Triclinic AlGaNP from first principles

This crystal was derived from Al2NP (Cm; itself made from BN by substitution) by replacing 50% of the Al by Ga in an ordered pattern.

r2SCAN+D3(BJ): meta-GGA DFT (our DFT code), gave the structure
HSE06+D3(BJ): hybrid DFT (our DFT code), relaxed for itself
rVV10: plane-wave DFT (our DFT code), relaxed for itself

Computing times, on virtual CPUs of a shared Intel Xeon server
Method | k-points | One run
r2SCAN+D3(BJ) (our DFT code) | 6×6×5 | 2.9 min on 2 CPUs
rVV10 (our DFT code) | 6×6×5 | 3.9 min on 1 CPU
r2SCAN (our DFT code) | 6×6×5 | 5 min on 4 CPUs
revPBE0 (VASP) | 3×3×3 | not given
HSE06+D3(BJ) (our DFT code) | 6×6×5 | 3.7 min on 4 CPUs
One run is the wall time to compute the 12-atom cell from scratch, at fixed geometry with those k-points, plus any analysis of its bands, orbitals and charges, which differs between methods.

The formation energy's elemental references include orthorhombic P. HSE06+D3(BJ) (our DFT code): In tests on layered crystals, this functional made a layer's own lattice about 1% too small, and put the layers about 3% too close.

data_AlGaNP
_symmetry_space_group_name_H-M 'P1'
_symmetry_Int_Tables_number 1
_cell_length_a 6.002
_cell_length_b 6.004
_cell_length_c 6.127
_cell_angle_alpha 80.59
_cell_angle_beta 71.01
_cell_angle_gamma 60.08
loop_
_atom_site_label
_atom_site_fract_x
_atom_site_fract_y
_atom_site_fract_z
N1 0.942 0.3881 0.1441
N2 0.2855 0.7312 0.1435
N3 0.6292 0.0428 0.1478
Al1 0.6473 0.7197 0.0593
Al2 0.9817 0.0546 0.0595
Ga1 0.3139 0.391 0.0478
Ga2 0.8404 0.3891 0.4838
Ga3 0.1699 0.7248 0.4836
Al3 0.5098 0.052 0.4714
P1 0.7784 0.7256 0.6547
P2 0.1187 0.0561 0.6545
P3 0.4505 0.3846 0.6473

At 0 K, r2SCAN+D3(BJ) finds no imaginary vibration at the zone centre. Its r2SCAN+D3(BJ) energy of mixing from Al2NP and Ga2NP in the R3m structure is −21 meV/atom.

Method | Formation energy (eV/atom) | Volume per atom (Å³)
r2SCAN+D3(BJ) | −0.584 | 15.08
HSE06+D3(BJ) | −0.529 | 14.79
rVV10 | −0.498 | 15.87

It has no band gap in r2SCAN+D3(BJ). It has none in HSE06+D3(BJ) either. revPBE0 typically makes a semiconductor's gap 0.6 eV too wide. The hybrid revPBE0 in the program VASP disagrees on the band gap, giving 0.70 eV.